Relaxed structures: In2Si2O7

In In2Si2O7, one In atom in 8 was replaced by Ti, Ga or Zr. All runs used one cell of 44 atoms, in which the atoms and the lattice relaxed.

In2Si2O7 (C2/m), relaxed in r2SCAN+D3(BJ):
{"group": "C2/m", "cell": {"a": 6.637, "b": 8.606, "c": 4.7, "beta": 102.73}, "sites": [["In", "4g", 0, 0.3073, 0], ["O", "2c", 0, 0, 0.5], ["O", "4i", 0.1101, 0.5, 0.2823], ["O", "8j", 0.2354, 0.1562, 0.2192], ["Si", "4i", 0.2206, 0, 0.4106]]}

Ti substituting for In in In2Si2O7 (C2/m), 1 in 8, spin-polarized, relaxed in r2SCAN:
{"group": "C2", "cell": {"a": 12.636, "b": 8.61, "c": 10.206, "beta": 109.99}, "sites": [["In", "2a", 0, 0.4429, 0], ["In", "2b", 0, 0.5585, 0.5], ["In", "2b", 0, 0.9441, 0.5], ["In", "4c", 0.249, 0.944, 0.2478], ["In", "4c", 0.2499, 0.559, 0.2499], ["O", "4c", 0.0137, 0.2454, 0.8775], ["O", "4c", 0.0167, 0.7528, 0.3737], ["O", "4c", 0.0555, 0.9064, 0.1607], ["O", "4c", 0.0625, 0.4071, 0.6751], ["O", "4c", 0.0631, 0.0947, 0.6731], ["O", "4c", 0.0637, 0.5956, 0.1719], ["O", "4c", 0.125, 0.25, 0.3736], ["O", "4c", 0.1288, 0.7357, 0.8713], ["O", "4c", 0.1781, 0.0943, 0.0755], ["O", "4c", 0.187, 0.595, 0.5779], ["O", "4c", 0.1873, 0.9077, 0.5778], ["O", "4c", 0.1877, 0.4067, 0.0775], ["O", "4c", 0.2334, 0.2505, 0.8763], ["O", "4c", 0.2346, 0.7533, 0.3751], ["Si", "4c", 0.0051, 0.7505, 0.21], ["Si", "4c", 0.0078, 0.2498, 0.7156], ["Si", "4c", 0.2393, 0.2474, 0.0375], ["Si", "4c", 0.2424, 0.7515, 0.5373], ["Ti", "2a", 0, 0.0595, 0]]}

Ti substituting for In in In2Si2O7 (C2/m), 1 in 8, spin-polarized, relaxed in PBEsol:
{"group": "C2", "cell": {"a": 12.64, "b": 8.617, "c": 10.232, "beta": 110.22}, "sites": [["In", "2a", 0, 0.4435, 0], ["In", "2b", 0, 0.559, 0.5], ["In", "2b", 0, 0.9452, 0.5], ["In", "4c", 0.2496, 0.5593, 0.2501], ["In", "4c", 0.25, 0.9453, 0.2478], ["O", "4c", 0.0143, 0.2427, 0.8794], ["O", "4c", 0.0177, 0.7542, 0.3743], ["O", "4c", 0.0521, 0.9082, 0.1571], ["O", "4c", 0.0621, 0.4087, 0.6764], ["O", "4c", 0.0636, 0.094, 0.6737], ["O", "4c", 0.0641, 0.5961, 0.1718], ["O", "4c", 0.1254, 0.2492, 0.373], ["O", "4c", 0.1304, 0.7309, 0.8701], ["O", "4c", 0.1753, 0.092, 0.0732], ["O", "4c", 0.1858, 0.5946, 0.5766], ["O", "4c", 0.187, 0.9097, 0.5771], ["O", "4c", 0.1871, 0.4071, 0.0773], ["O", "4c", 0.232, 0.2508, 0.8752], ["O", "4c", 0.2337, 0.7549, 0.3734], ["Si", "4c", 0.0044, 0.7506, 0.2096], ["Si", "4c", 0.0083, 0.2494, 0.7165], ["Si", "4c", 0.2375, 0.2465, 0.0367], ["Si", "4c", 0.2413, 0.7523, 0.5362], ["Ti", "2a", 0, 0.059, 0]]}

Ti substituting for In in In2Si2O7 (C2/m), 1 in 8, spin-polarized, relaxed in r2SCAN+D3(BJ):
{"group": "C2", "cell": {"a": 12.598, "b": 8.582, "c": 10.192, "beta": 109.97}, "sites": [["In", "2a", 0, 0.4433, 0], ["In", "2b", 0, 0.558, 0.5], ["In", "2b", 0, 0.9446, 0.5], ["In", "4c", 0.2487, 0.9445, 0.2478], ["In", "4c", 0.2499, 0.5586, 0.2499], ["O", "4c", 0.0137, 0.2456, 0.8777], ["O", "4c", 0.0166, 0.7528, 0.374], ["O", "4c", 0.0556, 0.9065, 0.1611], ["O", "4c", 0.0627, 0.4076, 0.6755], ["O", "4c", 0.0632, 0.0943, 0.6736], ["O", "4c", 0.0638, 0.5951, 0.1724], ["O", "4c", 0.125, 0.2502, 0.3738], ["O", "4c", 0.1289, 0.7351, 0.8711], ["O", "4c", 0.1778, 0.094, 0.0748], ["O", "4c", 0.1869, 0.5947, 0.5775], ["O", "4c", 0.1872, 0.9082, 0.5773], ["O", "4c", 0.1878, 0.4072, 0.077], ["O", "4c", 0.2336, 0.2506, 0.8761], ["O", "4c", 0.2346, 0.7533, 0.3748], ["Si", "4c", 0.0052, 0.7503, 0.2104], ["Si", "4c", 0.008, 0.2499, 0.7159], ["Si", "4c", 0.2392, 0.2474, 0.0371], ["Si", "4c", 0.2422, 0.7516, 0.5369], ["Ti", "2a", 0, 0.0593, 0]]}

Ti substituting for In in In2Si2O7 (C2/m), 1 in 8, spin-polarized, relaxed in HSE06:
{"group": "C2", "cell": {"a": 12.64, "b": 8.615, "c": 10.203, "beta": 110.24}, "sites": [["In", "2a", 0, 0.4418, 0], ["In", "2b", 0, 0.5588, 0.5], ["In", "2b", 0, 0.9431, 0.5], ["In", "4c", 0.2486, 0.9432, 0.2479], ["In", "4c", 0.2497, 0.5595, 0.2499], ["O", "4c", 0.0142, 0.2456, 0.877], ["O", "4c", 0.0169, 0.7523, 0.3737], ["O", "4c", 0.0557, 0.9063, 0.1612], ["O", "4c", 0.0627, 0.4066, 0.674], ["O", "4c", 0.0631, 0.0949, 0.6721], ["O", "4c", 0.0631, 0.5958, 0.1708], ["O", "4c", 0.1247, 0.2503, 0.3742], ["O", "4c", 0.1288, 0.7371, 0.8714], ["O", "4c", 0.1783, 0.0947, 0.0761], ["O", "4c", 0.1874, 0.5953, 0.579], ["O", "4c", 0.1876, 0.4064, 0.0782], ["O", "4c", 0.1876, 0.9072, 0.5787], ["O", "4c", 0.2333, 0.2505, 0.8763], ["O", "4c", 0.234, 0.7529, 0.3751], ["Si", "4c", 0.0054, 0.7506, 0.2099], ["Si", "4c", 0.0083, 0.2497, 0.715], ["Si", "4c", 0.2391, 0.2477, 0.0377], ["Si", "4c", 0.2423, 0.7514, 0.5376], ["Ti", "2a", 0, 0.0604, 0]]}

Ti substituting for In in In2Si2O7 (C2/m), 1 in 8, spin-polarized, relaxed in HISS:
{"group": "C2", "cell": {"a": 12.582, "b": 8.567, "c": 10.158, "beta": 110.3}, "sites": [["In", "2a", 0, 0.442, 0], ["In", "2b", 0, 0.5586, 0.5], ["In", "2b", 0, 0.943, 0.5], ["In", "4c", 0.2486, 0.9429, 0.2481], ["In", "4c", 0.2497, 0.5593, 0.2499], ["O", "4c", 0.0144, 0.2463, 0.8767], ["O", "4c", 0.0167, 0.7519, 0.3739], ["O", "4c", 0.0563, 0.9064, 0.1625], ["O", "4c", 0.0628, 0.4065, 0.6737], ["O", "4c", 0.0632, 0.0951, 0.6718], ["O", "4c", 0.0632, 0.5958, 0.1707], ["O", "4c", 0.1247, 0.2503, 0.3744], ["O", "4c", 0.1285, 0.7379, 0.8718], ["O", "4c", 0.1788, 0.0947, 0.0763], ["O", "4c", 0.1875, 0.4062, 0.0784], ["O", "4c", 0.1875, 0.5953, 0.5794], ["O", "4c", 0.1876, 0.907, 0.5788], ["O", "4c", 0.2333, 0.2504, 0.8762], ["O", "4c", 0.2339, 0.7525, 0.3751], ["Si", "4c", 0.0057, 0.7505, 0.2103], ["Si", "4c", 0.0083, 0.2498, 0.7148], ["Si", "4c", 0.2391, 0.2477, 0.0374], ["Si", "4c", 0.2422, 0.7512, 0.5374], ["Ti", "2a", 0, 0.061, 0]]}

Ga substituting for In in In2Si2O7 (C2/m), 1 in 8, relaxed in r2SCAN:
{"group": "C2", "cell": {"a": 12.633, "b": 8.554, "c": 10.203, "beta": 110.27}, "sites": [["Ga", "2a", 0, 0.0625, 0], ["In", "2a", 0, 0.4409, 0], ["In", "2b", 0, 0.5583, 0.5], ["In", "2b", 0, 0.9445, 0.5], ["In", "4c", 0.2463, 0.9465, 0.2454], ["In", "4c", 0.2483, 0.5597, 0.2495], ["O", "4c", 0.0128, 0.2408, 0.8771], ["O", "4c", 0.0169, 0.754, 0.3728], ["O", "4c", 0.0475, 0.9116, 0.156], ["O", "4c", 0.0622, 0.598, 0.1696], ["O", "4c", 0.063, 0.4081, 0.6773], ["O", "4c", 0.0649, 0.0946, 0.6731], ["O", "4c", 0.1244, 0.2486, 0.3767], ["O", "4c", 0.1329, 0.7285, 0.8677], ["O", "4c", 0.1732, 0.0904, 0.0688], ["O", "4c", 0.186, 0.4057, 0.0771], ["O", "4c", 0.1873, 0.5951, 0.5779], ["O", "4c", 0.1883, 0.9091, 0.5777], ["O", "4c", 0.2325, 0.7557, 0.373], ["O", "4c", 0.2347, 0.2517, 0.8766], ["Si", "4c", 0.0016, 0.7523, 0.2074], ["Si", "4c", 0.0082, 0.2487, 0.7155], ["Si", "4c", 0.2365, 0.2455, 0.0359], ["Si", "4c", 0.2422, 0.7522, 0.5359]]}

Ga substituting for In in In2Si2O7 (C2/m), 1 in 8, relaxed in PBEsol:
{"group": "C2", "cell": {"a": 12.629, "b": 8.573, "c": 10.237, "beta": 110.6}, "sites": [["Ga", "2a", 0, 0.0622, 0], ["In", "2a", 0, 0.4411, 0], ["In", "2b", 0, 0.558, 0.5], ["In", "2b", 0, 0.9445, 0.5], ["In", "4c", 0.2461, 0.9464, 0.2456], ["In", "4c", 0.2484, 0.5594, 0.2496], ["O", "4c", 0.0142, 0.2411, 0.8784], ["O", "4c", 0.0181, 0.7537, 0.3743], ["O", "4c", 0.0485, 0.9121, 0.1568], ["O", "4c", 0.0624, 0.5969, 0.1702], ["O", "4c", 0.0637, 0.409, 0.6775], ["O", "4c", 0.0651, 0.0933, 0.6736], ["O", "4c", 0.1244, 0.2492, 0.3765], ["O", "4c", 0.1329, 0.7291, 0.8676], ["O", "4c", 0.1729, 0.0895, 0.0688], ["O", "4c", 0.1856, 0.407, 0.0766], ["O", "4c", 0.1871, 0.5942, 0.5776], ["O", "4c", 0.1879, 0.9102, 0.5771], ["O", "4c", 0.2317, 0.7555, 0.3718], ["O", "4c", 0.2333, 0.2515, 0.8752], ["Si", "4c", 0.0025, 0.7523, 0.2083], ["Si", "4c", 0.0093, 0.2489, 0.7162], ["Si", "4c", 0.2354, 0.2457, 0.035], ["Si", "4c", 0.2414, 0.7523, 0.5352]]}

Ga substituting for In in In2Si2O7 (C2/m), 1 in 8, relaxed in r2SCAN+D3(BJ):
{"group": "C2", "cell": {"a": 12.596, "b": 8.526, "c": 10.19, "beta": 110.26}, "sites": [["Ga", "2a", 0, 0.0623, 0], ["In", "2a", 0, 0.4413, 0], ["In", "2b", 0, 0.5579, 0.5], ["In", "2b", 0, 0.945, 0.5], ["In", "4c", 0.2461, 0.9471, 0.2453], ["In", "4c", 0.2483, 0.5593, 0.2495], ["O", "4c", 0.0127, 0.241, 0.8772], ["O", "4c", 0.017, 0.754, 0.3732], ["O", "4c", 0.0474, 0.9118, 0.1561], ["O", "4c", 0.0623, 0.5975, 0.1701], ["O", "4c", 0.0633, 0.4086, 0.6777], ["O", "4c", 0.065, 0.0942, 0.6737], ["O", "4c", 0.1244, 0.2489, 0.377], ["O", "4c", 0.133, 0.7276, 0.8671], ["O", "4c", 0.1728, 0.0898, 0.0681], ["O", "4c", 0.186, 0.4061, 0.0767], ["O", "4c", 0.1874, 0.5948, 0.5776], ["O", "4c", 0.1882, 0.9096, 0.5772], ["O", "4c", 0.2324, 0.7558, 0.3726], ["O", "4c", 0.235, 0.2517, 0.8765], ["Si", "4c", 0.0016, 0.7521, 0.2079], ["Si", "4c", 0.0083, 0.2489, 0.7158], ["Si", "4c", 0.2364, 0.2453, 0.0356], ["Si", "4c", 0.2421, 0.7524, 0.5354]]}

Ga substituting for In in In2Si2O7 (C2/m), 1 in 8, relaxed in HSE06:
{"group": "C2", "cell": {"a": 12.643, "b": 8.564, "c": 10.19, "beta": 110.46}, "sites": [["Ga", "2a", 0, 0.0626, 0], ["In", "2a", 0, 0.4402, 0], ["In", "2b", 0, 0.5588, 0.5], ["In", "2b", 0, 0.9436, 0.5], ["In", "4c", 0.2467, 0.9456, 0.2458], ["In", "4c", 0.2484, 0.5602, 0.2495], ["O", "4c", 0.0135, 0.2407, 0.8772], ["O", "4c", 0.0171, 0.7538, 0.3727], ["O", "4c", 0.0481, 0.9113, 0.1559], ["O", "4c", 0.062, 0.5984, 0.1688], ["O", "4c", 0.0626, 0.4074, 0.6761], ["O", "4c", 0.0646, 0.0948, 0.6721], ["O", "4c", 0.1245, 0.2483, 0.3763], ["O", "4c", 0.1325, 0.7305, 0.8685], ["O", "4c", 0.1741, 0.0911, 0.0706], ["O", "4c", 0.1859, 0.4055, 0.0779], ["O", "4c", 0.1873, 0.5954, 0.5787], ["O", "4c", 0.1886, 0.9085, 0.5787], ["O", "4c", 0.2323, 0.7555, 0.3732], ["O", "4c", 0.2338, 0.2515, 0.8763], ["Si", "4c", 0.0019, 0.7525, 0.2071], ["Si", "4c", 0.0083, 0.2484, 0.7151], ["Si", "4c", 0.2364, 0.2459, 0.0362], ["Si", "4c", 0.2421, 0.752, 0.5364]]}

Ga substituting for In in In2Si2O7 (C2/m), 1 in 8, relaxed in HISS:
{"group": "C2", "cell": {"a": 12.586, "b": 8.511, "c": 10.14, "beta": 110.52}, "sites": [["Ga", "2a", 0, 0.0625, 0], ["In", "2a", 0, 0.4402, 0], ["In", "2b", 0, 0.5588, 0.5], ["In", "2b", 0, 0.9437, 0.5], ["In", "4c", 0.2468, 0.9456, 0.2457], ["In", "4c", 0.2484, 0.5602, 0.2494], ["O", "4c", 0.0134, 0.2408, 0.8772], ["O", "4c", 0.017, 0.7539, 0.3728], ["O", "4c", 0.0479, 0.9114, 0.1557], ["O", "4c", 0.062, 0.5984, 0.1686], ["O", "4c", 0.0625, 0.4074, 0.6759], ["O", "4c", 0.0646, 0.0949, 0.672], ["O", "4c", 0.1246, 0.2483, 0.3765], ["O", "4c", 0.1324, 0.7306, 0.8686], ["O", "4c", 0.1741, 0.0911, 0.0708], ["O", "4c", 0.1859, 0.4053, 0.0781], ["O", "4c", 0.1873, 0.5955, 0.5789], ["O", "4c", 0.1886, 0.9085, 0.5789], ["O", "4c", 0.2321, 0.7556, 0.3729], ["O", "4c", 0.2339, 0.2515, 0.8764], ["Si", "4c", 0.0021, 0.7524, 0.2073], ["Si", "4c", 0.0083, 0.2484, 0.7152], ["Si", "4c", 0.2363, 0.2457, 0.0361], ["Si", "4c", 0.2419, 0.752, 0.5361]]}

Zr substituting for In in In2Si2O7 (C2/m), 1 in 8, relaxed in r2SCAN:
{"group": "C2", "cell": {"a": 12.703, "b": 8.676, "c": 10.266, "beta": 109.46}, "sites": [["In", "2a", 0, 0.4464, 0], ["In", "2b", 0, 0.5609, 0.5], ["In", "2b", 0, 0.9451, 0.5], ["In", "4c", 0.2447, 0.4439, 0.7477], ["In", "4c", 0.25, 0.0587, 0.7487], ["O", "4c", 0.0134, 0.2453, 0.8739], ["O", "4c", 0.0147, 0.7537, 0.3726], ["O", "4c", 0.0527, 0.903, 0.1608], ["O", "4c", 0.0597, 0.4071, 0.6729], ["O", "4c", 0.0617, 0.0967, 0.6719], ["O", "4c", 0.0632, 0.5954, 0.1726], ["O", "4c", 0.1273, 0.25, 0.373], ["O", "4c", 0.1292, 0.7345, 0.8716], ["O", "4c", 0.1787, 0.0944, 0.0731], ["O", "4c", 0.1849, 0.5969, 0.5757], ["O", "4c", 0.1862, 0.9077, 0.5769], ["O", "4c", 0.1869, 0.4045, 0.0779], ["O", "4c", 0.2347, 0.7537, 0.3755], ["O", "4c", 0.2349, 0.2508, 0.8768], ["Si", "4c", 0.0035, 0.7468, 0.2112], ["Si", "4c", 0.0048, 0.2505, 0.7107], ["Si", "4c", 0.2406, 0.2488, 0.037], ["Si", "4c", 0.2413, 0.7524, 0.5367], ["Zr", "2a", 0, 0.0578, 0]]}

Zr substituting for In in In2Si2O7 (C2/m), 1 in 8, relaxed in PBEsol:
{"group": "C2", "cell": {"a": 12.711, "b": 8.686, "c": 10.293, "beta": 109.77}, "sites": [["In", "2a", 0, 0.4462, 0], ["In", "2b", 0, 0.5607, 0.5], ["In", "2b", 0, 0.9453, 0.5], ["In", "4c", 0.2448, 0.4441, 0.7479], ["In", "4c", 0.25, 0.5586, 0.2513], ["O", "4c", 0.0143, 0.2441, 0.8752], ["O", "4c", 0.0161, 0.7539, 0.374], ["O", "4c", 0.0526, 0.9041, 0.1603], ["O", "4c", 0.06, 0.4083, 0.6736], ["O", "4c", 0.0622, 0.0956, 0.6724], ["O", "4c", 0.0634, 0.5946, 0.1727], ["O", "4c", 0.1273, 0.25, 0.3728], ["O", "4c", 0.1295, 0.7345, 0.8709], ["O", "4c", 0.1781, 0.0935, 0.0728], ["O", "4c", 0.1846, 0.5958, 0.5753], ["O", "4c", 0.1858, 0.9089, 0.5765], ["O", "4c", 0.1862, 0.4056, 0.0773], ["O", "4c", 0.2336, 0.754, 0.3741], ["O", "4c", 0.2338, 0.2509, 0.8757], ["Si", "4c", 0.0042, 0.7471, 0.2117], ["Si", "4c", 0.0056, 0.2503, 0.7114], ["Si", "4c", 0.2397, 0.2488, 0.0365], ["Si", "4c", 0.2404, 0.7525, 0.536], ["Zr", "2a", 0, 0.0579, 0]]}

Zr substituting for In in In2Si2O7 (C2/m), 1 in 8, relaxed in r2SCAN+D3(BJ):
{"group": "C2", "cell": {"a": 12.663, "b": 8.647, "c": 10.251, "beta": 109.42}, "sites": [["In", "2a", 0, 0.4469, 0], ["In", "2b", 0, 0.5603, 0.5], ["In", "2b", 0, 0.9456, 0.5], ["In", "4c", 0.2451, 0.4443, 0.7478], ["In", "4c", 0.2498, 0.0581, 0.7487], ["O", "4c", 0.0134, 0.2454, 0.8744], ["O", "4c", 0.0147, 0.7537, 0.373], ["O", "4c", 0.0538, 0.9032, 0.1616], ["O", "4c", 0.0599, 0.4075, 0.6734], ["O", "4c", 0.0618, 0.0961, 0.6726], ["O", "4c", 0.0635, 0.5947, 0.1732], ["O", "4c", 0.1273, 0.2499, 0.3727], ["O", "4c", 0.1288, 0.7352, 0.8719], ["O", "4c", 0.179, 0.0942, 0.0729], ["O", "4c", 0.1848, 0.5963, 0.5752], ["O", "4c", 0.186, 0.9081, 0.5763], ["O", "4c", 0.1869, 0.4051, 0.0774], ["O", "4c", 0.2349, 0.2508, 0.8765], ["O", "4c", 0.235, 0.7536, 0.3754], ["Si", "4c", 0.004, 0.7469, 0.2117], ["Si", "4c", 0.005, 0.2505, 0.7112], ["Si", "4c", 0.2407, 0.2489, 0.0366], ["Si", "4c", 0.2412, 0.7523, 0.5364], ["Zr", "2a", 0, 0.0575, 0]]}

Zr substituting for In in In2Si2O7 (C2/m), 1 in 8, relaxed in HSE06:
{"group": "C2", "cell": {"a": 12.724, "b": 8.683, "c": 10.256, "beta": 109.67}, "sites": [["In", "2a", 0, 0.4454, 0], ["In", "2b", 0, 0.562, 0.5], ["In", "2b", 0, 0.9446, 0.5], ["In", "4c", 0.2435, 0.4435, 0.7474], ["In", "4c", 0.2497, 0.5596, 0.2512], ["O", "4c", 0.0134, 0.245, 0.8735], ["O", "4c", 0.0149, 0.7539, 0.3724], ["O", "4c", 0.0498, 0.9031, 0.159], ["O", "4c", 0.0592, 0.4069, 0.6719], ["O", "4c", 0.0616, 0.0975, 0.6706], ["O", "4c", 0.0624, 0.5961, 0.171], ["O", "4c", 0.1274, 0.2501, 0.3739], ["O", "4c", 0.1303, 0.7325, 0.8707], ["O", "4c", 0.1779, 0.0942, 0.0735], ["O", "4c", 0.1848, 0.5977, 0.5763], ["O", "4c", 0.1864, 0.9077, 0.5779], ["O", "4c", 0.1865, 0.404, 0.0787], ["O", "4c", 0.2339, 0.7544, 0.375], ["O", "4c", 0.2346, 0.2508, 0.8771], ["Si", "4c", 0.0026, 0.7467, 0.2103], ["Si", "4c", 0.0046, 0.2504, 0.7099], ["Si", "4c", 0.2397, 0.2483, 0.0373], ["Si", "4c", 0.2409, 0.7528, 0.5367], ["Zr", "2a", 0, 0.0582, 0]]}
